Tetragonal La2TiZnAs2O2 from first principles

La2TiZnAs2O2 was built from La2TiZnSb2O2 (P-4m2) by replacing Sb by As.

The geometry is from r2SCAN (our DFT code, 500 eV cutoff) under symmetry constraints. Values from the hybrid HSE06 (our DFT code), PBEsol (our DFT code) and the machine-learned potential SevenNet-l3i5 follow a separate relaxation.

Computing times, on virtual CPUs of a shared AMD EPYC server
Method | k-points | One run
r2SCAN (our DFT code) | 10×10×4 | 67 s on 1 CPU
r2SCAN (VASP) | 10×10×4 | not given
PBEsol (our DFT code) | 10×10×4 | 50 s on 1 CPU
r2SCAN (our DFT code, second run) | 10×10×4 | 56 s on 1 CPU
HSE06 (our DFT code) | 8×8×3 | 70 s on 4 CPUs
SevenNet-l3i5 | n/a | under 1 s on 1 CPU
PBEsol+DMFT (w2dynamics) | 8×8×4 | not given
One run is the wall time to compute the 8-atom cell from scratch, at fixed geometry with those k-points, plus any analysis of its bands, orbitals and charges, which differs between methods. DMFT's k-points and times are for primitive cells, which can have fewer atoms, and one run covers its bands and all the iterations of its loop.

HSE06 tends to make a metal's bands too wide and its moments too large, so a GGA is often nearer to measurement. The density of states is a broadened average over interpolated bands, and can be 20% or more from the value at the Fermi level itself.

The crystal is tetragonal (P-4m2). Its primitive cell in extended XYZ format, in Å:
8
Lattice="4.084 0 0 0 4.084 0 0 0 9.238" pbc="T T T"
O 2.042 2.042 4.619
O 0 0 4.619
Ti 0 0 0
Zn 2.042 2.042 0
As 0 2.042 7.691
As 2.042 0 1.547
La 0 2.042 3.403
La 2.042 0 5.835

Formation energy (eV/atom): r2SCAN gives −2.136, HSE06 gives −2.047, PBEsol gives −1.961, SevenNet-l3i5 gives −1.933
Volume per atom (Å³): r2SCAN gives 19.26, HSE06 gives 19.17, PBEsol gives 18.59, SevenNet-l3i5 gives 19.47
Bulk modulus (GPa): HSE06 gives 82, PBEsol gives 84, SevenNet-l3i5 gives 66
Density of states at E_F (states/eV per atom): r2SCAN gives 0.49, HSE06 gives 0.35, PBEsol gives 0.53
Shear modulus (GPa): HSE06 gives 45, PBEsol gives 44, SevenNet-l3i5 gives 30
Debye temperature from elasticity (K): HSE06 gives 334, PBEsol gives 330, SevenNet-l3i5 gives 273
Highest phonon at Γ (cm⁻¹): HSE06 gives 434, PBEsol gives 431, SevenNet-l3i5 gives 398

It has no band gap in r2SCAN. It has none in HSE06 either. Dynamical mean-field theory (PBEsol+DMFT in w2dynamics; U = 4.6 eV and J = 0.57 eV on Ti d; a static U of 2 eV on As p and 8 eV on O p; no 4f states) describes the paramagnet at 600 K. Such results depend on U and J, and some true Mott insulators stay metals. The paramagnet is a Fermi liquid. It has a mass enhancement of 1.4 and no large unscreened d moment.

At 0 K, PBEsol finds no imaginary vibration at the zone centre.